Relaxed structures: Zr2InS3

Biaxial strain was applied to Zr2InS3 in the (10-10) plane. Positive strain is tensile. Indices refer to the conventional cell of the ordered crystal (P-3m1). The atoms and the rest of the lattice relaxed, so that the only stress is the imposed one.

Zr2InS3 (P-3m1), -0.8% biaxial strain in the (10-10) plane, relaxed in PBE (Quantum ESPRESSO):
{"group": "C2/m", "cell": {"a": 6.392, "b": 3.644, "c": 11.239, "beta": 90.42}, "sites": [["In", "2a", 0, 0, 0], ["S", "2c", 0, 0, 0.5], ["S", "4i", 0.1674, 0.5, 0.7643], ["Zr", "4i", 0.1665, 0.5, 0.3723]]}

Zr2InS3 (P-3m1), +0.8% biaxial strain in the (10-10) plane, relaxed in PBE (Quantum ESPRESSO):
{"group": "C2/m", "cell": {"a": 6.333, "b": 3.703, "c": 11.42, "beta": 90.4}, "sites": [["In", "2a", 0, 0, 0], ["S", "2c", 0, 0, 0.5], ["S", "4i", 0.1661, 0.5, 0.2401], ["Zr", "4i", 0.1668, 0.5, 0.6262]]}

Zr2InS3 (P-3m1), +1.6% biaxial strain in the (10-10) plane, relaxed in PBE (Quantum ESPRESSO):
{"group": "C2/m", "cell": {"a": 6.306, "b": 3.732, "c": 11.511, "beta": 90.58}, "sites": [["In", "2a", 0, 0, 0], ["S", "2c", 0, 0, 0.5], ["S", "4i", 0.1672, 0.5, 0.2423], ["Zr", "4i", 0.1661, 0.5, 0.6254]]}

Zr2InS3 (P-3m1), +1.6% biaxial strain in the (10-10) plane, other dimensions held, relaxed in PBE (Quantum ESPRESSO):
{"group": "C2/m", "cell": {"a": 6.363, "b": 3.732, "c": 11.511, "beta": 90.0}, "sites": [["In", "2a", 0, 0, 0], ["S", "2c", 0, 0, 0.5], ["S", "4i", 0.17, 0.5, 0.2434], ["Zr", "4i", 0.1649, 0.5, 0.625]]}
